Relaxed structures: Au2Bi

One point defect at a time was put into Au2Bi: Au vacancy; Bi-on-Au antisite. The perfect cell has 24 atoms. Its lattice was held, and the atoms relaxed.

A neutral Au vacancy in Au2Bi (Fd-3m), 24-atom cell, relaxed in r2SCAN (VASP):
{"group": "R-3m", "cell": {"a": 11.357, "c": 13.909}, "sites": [["Au", "9e", 0, 0.5, 0], ["Au", "18g", 0, 0.2471, 0.5], ["Au", "18h", 0.0828, 0.1656, 0.1601], ["Bi", "6c", 0, 0, 0.358], ["Bi", "18h", 0.0147, 0.5073, 0.6259]]}

A neutral Au vacancy in Au2Bi (Fd-3m), 24-atom cell, relaxed in PBEsol (VASP):
{"group": "R-3m", "cell": {"a": 11.232, "c": 13.756}, "sites": [["Au", "9e", 0, 0.5, 0], ["Au", "18g", 0, 0.2501, 0.5], ["Au", "18h", 0.0822, 0.1643, 0.1591], ["Bi", "6c", 0, 0, 0.3701], ["Bi", "18h", 0.0063, 0.5031, 0.6256]]}

A neutral Bi-on-Au antisite in Au2Bi (Fd-3m), 24-atom cell, relaxed in r2SCAN (VASP):
{"group": "R-3m", "cell": {"a": 11.357, "c": 13.909}, "sites": [["Au", "9e", 0, 0.5, 0], ["Au", "18g", 0, 0.2545, 0.5], ["Au", "18h", 0.0832, 0.1664, 0.1736], ["Bi", "3a", 0, 0, 0], ["Bi", "6c", 0, 0, 0.3854], ["Bi", "18h", 0.0187, 0.5093, 0.3681]]}

A neutral Bi-on-Au antisite in Au2Bi (Fd-3m), 24-atom cell, relaxed in PBEsol (VASP):
{"group": "R-3m", "cell": {"a": 11.232, "c": 13.756}, "sites": [["Au", "9e", 0, 0.5, 0], ["Au", "18g", 0, 0.2516, 0.5], ["Au", "18h", 0.0836, 0.1672, 0.1731], ["Bi", "3a", 0, 0, 0], ["Bi", "6c", 0, 0, 0.3823], ["Bi", "18h", 0.0127, 0.5063, 0.3735]]}
